CoNi2RuSi8 (P4/mmm)

CoNi2RuSi8 was built from NiSi2 (Fm-3m) by replacing 25% of the Ni by Ru in an ordered pattern, then replacing 33.3% of the Ni by Co in an ordered pattern.

The geometry is from PBE (VASP, 450 eV cutoff) under symmetry constraints. Values from the machine-learned potential PET-OMat-S follow a separate relaxation.

Computing times, on virtual CPUs of a shared server
Method | k-points | One run
PBE (VASP) | 5×5×5 | not given
MS2 (GPAW) | 5×5×5 | 3.4 min on 4 CPUs
PET-OMat-S | n/a | under 1 s on 1 CPU
One run is the wall time to compute the 12-atom cell from scratch, at fixed geometry with those k-points, plus any analysis of its bands, orbitals and charges, which differs between methods.

The density of states is a broadened average over interpolated bands, and can be 20% or more from the value at the Fermi level itself. The properties listed below are for a state with no moment on Co or Ni.

The crystal is tetragonal (P4/mmm). Its primitive cell in extended XYZ format, in Å:
12
Lattice="3.1791 -2.248 3.8936 3.1791 4.496 0 -3.1237 2.2088 3.8258" pbc="T T T"
Si -0.7 2.231 3.864
Si 2.385 3.322 5.754
Si 2.392 3.316 1.966
Si 2.392 0.044 3.855
Si 3.935 2.226 3.855
Si 0.85 1.135 1.966
Si 0.842 1.14 5.754
Si 0.842 4.412 3.864
Ru 0 0 0
Co 3.179 1.124 1.947
Ni 0.028 3.352 1.913
Ni 0.028 -0.02 3.86

At 0 K, PET-OMat-S finds no imaginary vibration at the zone centre. Its PBE energy of mixing from Ni3RuSi8 and Co3RuSi8 in the Pm-3m structure is −9 meV/atom.

Property | Method and value
Formation energy (eV/atom) | PBE gives −0.392, PET-OMat-S gives −0.387
Volume per atom (Å³) | PBE gives 13.67, PET-OMat-S gives 13.65
Bulk modulus (GPa) | PET-OMat-S gives 159
Density of states within 0.4 eV of E_F (states/eV per atom) | PBE gives 0.29

It has no band gap in PBE. The tight-binding model GFN1-xTB disagrees on the volume per atom, giving 14.88 Å³.